Relaxed structures: Mg

In pure Mg, a fraction x of the Mg atoms was replaced by Al. Every composition used one cell of 8 atoms, and the atoms and the lattice relaxed.

Mg3Al (P63/mmc), relaxed in PBEsol (VASP):
{"group": "P6_3/mmc", "cell": {"a": 6.173, "c": 4.98}, "sites": [["Al", "2c", "1/3", "2/3", 0.25], ["Mg", "6h", 0.1692, 0.3384, 0.75]]}

Mg3Al (P63/mmc), relaxed in LDA (Quantum ESPRESSO):
{"group": "P6_3/mmc", "cell": {"a": 6.101, "c": 4.918}, "sites": [["Al", "2d", "1/3", "2/3", 0.75], ["Mg", "6h", 0.1692, 0.3384, 0.25]]}

MgAl (Pmma), relaxed in PBEsol (VASP):
{"group": "Pmma", "cell": {"a": 4.918, "b": 2.972, "c": 5.167}, "sites": [["Al", "2f", 0.25, 0.5, 0.1577], ["Mg", "2e", 0.25, 0, 0.6684]]}

MgAl (Pmma), relaxed in LDA (Quantum ESPRESSO):
{"group": "Pmma", "cell": {"a": 4.867, "b": 2.941, "c": 5.106}, "sites": [["Al", "2f", 0.25, 0.5, 0.1581], ["Mg", "2e", 0.25, 0, 0.6684]]}

MgAl (Pmma), relaxed in r2SCAN (VASP):
{"group": "Pmma", "cell": {"a": 4.903, "b": 2.967, "c": 5.148}, "sites": [["Al", "2f", 0.25, 0.5, 0.1578], ["Mg", "2e", 0.25, 0, 0.6686]]}

MgAl3 (P63/mmc), relaxed in PBEsol (VASP):
{"group": "P6_3/mmc", "cell": {"a": 5.884, "c": 4.683}, "sites": [["Al", "6h", 0.161, 0.3221, 0.25], ["Mg", "2d", "1/3", "2/3", 0.75]]}

MgAl3 (P63/mmc), relaxed in LDA (Quantum ESPRESSO):
{"group": "P6_3/mmc", "cell": {"a": 5.829, "c": 4.64}, "sites": [["Al", "6h", 0.1612, 0.3223, 0.75], ["Mg", "2c", "1/3", "2/3", 0.25]]}

MgAl3 (P63/mmc), relaxed in r2SCAN (VASP):
{"group": "P6_3/mmc", "cell": {"a": 5.827, "c": 4.686}, "sites": [["Al", "6h", 0.1616, 0.3232, 0.25], ["Mg", "2d", "1/3", "2/3", 0.75]]}
